Monoclinic SrMg2I6 from first principles

The starting structure is a calculated one from the Alexandria database (agm005726744).

VASP relaxed the cell in HSE06+D3, with PBE PAW potentials (Mg, Sr_sv, I_GW), a 450 eV cutoff, Gaussian smearing of 0.02 eV, 25% exact exchange screened at 0.2 1/Å, Pulay mixing, and energies, forces and stresses corrected to twice the k-points along each axis by r2SCAN's change. A copy was also relaxed with r2SCAN+D3(BJ) (VASP) and the machine-learned potential SevenNet-l3i5+D3(BJ).

Computing times, on virtual CPUs of a shared Intel Xeon server
Method | k-points | One run
HSE06+D3 (VASP) | 4×2×4 | not given
r2SCAN+D3(BJ) (VASP) | 6×3×6 | not given
GLLB-SC (GPAW) | 6×3×6 | 7.9 min on 2 CPUs
mTASK (VASP) | 6×3×6 | not given
SevenNet-l3i5+D3(BJ) | n/a | under 1 s on 1 CPU
One run is the wall time to compute the 9-atom cell from scratch, at fixed geometry with those k-points, plus any analysis of its bands, orbitals and charges, which differs between methods. Semilocal runs correct the energies, forces and stresses of HSE06+D3 (VASP) for a coarse k-mesh, and a single run's time leaves them out.

Spin-orbit coupling is left out of the properties listed below, though the crystal holds I. The formation energy's elemental references include the I2 molecule. HSE06+D3 (VASP): In tests on layered crystals, this functional mostly had a layer's own lattice within 1%, but put the layers 2 to 3% too far apart. The HSE06+D3 k-mesh is coarse, which can put its gap about 0.05 eV off.

{"space_group": "C2/m (No. 12)", "abc_angstrom": [18.682, 4.33, 9.036], "angles": [90, 102.99, 90], "sites": [["Mg", "4i", 0.3288, 0, 0.6572], ["Sr", "2a", 0, 0, 0], ["I", "4i", 0.1783, 0, 0.1223], ["I", "4i", 0.1698, 0, 0.5656], ["I", "4i", 0.5102, 0, 0.2696]]}

Property | HSE06+D3 | r2SCAN+D3(BJ) | SevenNet-l3i5+D3(BJ)
Band gap (eV) | 4.40 | 3.93 | n/a
Formation energy (eV/atom) | n/a | −1.685 | −1.553
Volume per atom (Å³) | 39.57 | 38.41 | 37.16
Bulk modulus (GPa) | n/a | n/a | 15

In HSE06+D3 the gap is direct; the valence edge is mainly I p. GLLB-SC in the program GPAW disagrees on the band gap, giving 6.01 eV. mTASK in the program VASP disagrees on the band gap, giving 5.91 eV.

At 0 K, SevenNet-l3i5+D3(BJ) finds no imaginary vibration in a supercell of 72 atoms.